Relaxed structures: BaSrDyTaO6

In BaSrDyTaO6, every Dy atom was replaced by Y, In or Tb. Each began in the structure of BaSrDyTaO6, and the atoms and the lattice relaxed within its symmetry.

BaSrInTaO6 (F-43m), held on the lattice of BaSrDyTaO6, relaxed in PBE (VASP):
{"group": "F-43m", "cell": {"a": 8.489}, "sites": [["Ba", "4c", 0.25, 0.25, 0.25], ["In", "4a", 0, 0, 0], ["O", "24f", 0, 0, 0.2617], ["Sr", "4d", 0.25, 0.25, 0.75], ["Ta", "4b", 0, 0, 0.5]]}
